Hexagonal V2Pt3Ir3 from first principles

V2Pt3Ir3 was derived from V2Ru3Ir3 (P-6m2) by replacing Ru by Pt.

How was it computed?
We optimised the atoms and lattice with plane-wave r2SCAN in our DFT code, keeping the symmetry. For comparison we relaxed it with PBEsol (our DFT code).

Computing times, on virtual CPUs of a shared AMD EPYC server
Method | k-points | One run
r2SCAN (our DFT code) | 8×8×9 | 67 s on 1 CPU
PBEsol (our DFT code) | 8×8×9 | 46 s on 1 CPU
OFR2 (VASP) | 8×8×9 | not given
r2SCAN+SOC (our DFT code) | 8×8×9 | 70 s on 2 CPUs
HSE06 (our DFT code) | 7×7×7 | 50 s on 8 CPUs
HSE12s (our DFT code) | 7×7×7 | 53 s on 8 CPUs
One run is the wall time to compute the 8-atom cell from scratch, at fixed geometry with those k-points, plus any analysis of its bands, orbitals and charges, which differs between methods.

The resistivity is only the part that phonons cause in a perfect, ordered crystal, by the Boltzmann equation with harmonic phonons and no thermal expansion. In tests, half of 74 compounds measured 1.1 to 2 times r2SCAN's value, or 1.2 to 2.1 times PBEsol's, in part from their defects. A quarter measured more, carbides often several times as much, and a few about a third less than was computed. Spin-orbit coupling is left out, and can matter with Ir or Pt: in tests with Ta, W, Re, Ir and Pt, leaving it out put the resistivity 4 to 36% low. The mean over directions is the inverse of the mean conductivity, and is near a polycrystal's value.

What does the calculation predict?
Property | Method and value
Formation energy (eV/atom) | r2SCAN gives −0.460, PBEsol gives −0.444
Volume per atom (Å³) | r2SCAN gives 14.17, PBEsol gives 13.98
Resistivity from phonons at 300 K (mean over directions), in μΩ cm | r2SCAN gives 37.7, PBEsol gives 32.5
Bulk modulus (GPa) | PBEsol gives 318

It has no band gap in r2SCAN, and the states at the Fermi level are mainly V d, Ir d and Pt d. It has none in HSE06 or HSE12s either.

What is known of its stability?
At 0 K, r2SCAN finds no imaginary vibration in a supercell of 96 atoms.

Where are the atoms?
The crystal is hexagonal (P-6m2). Its primitive cell in fractional coordinates:
a, b, c = 5.479, 5.479, 4.36 Å; α, β, γ = 90°, 90°, 120°
V 0 0 0
V 0.3333 0.6667 0.5
Pt 0.4992 0.5008 0
Pt 0.0017 0.5008 0
Pt 0.4992 0.9983 0
Ir 0.8351 0.1649 0.5
Ir 0.3299 0.1649 0.5
Ir 0.8351 0.6701 0.5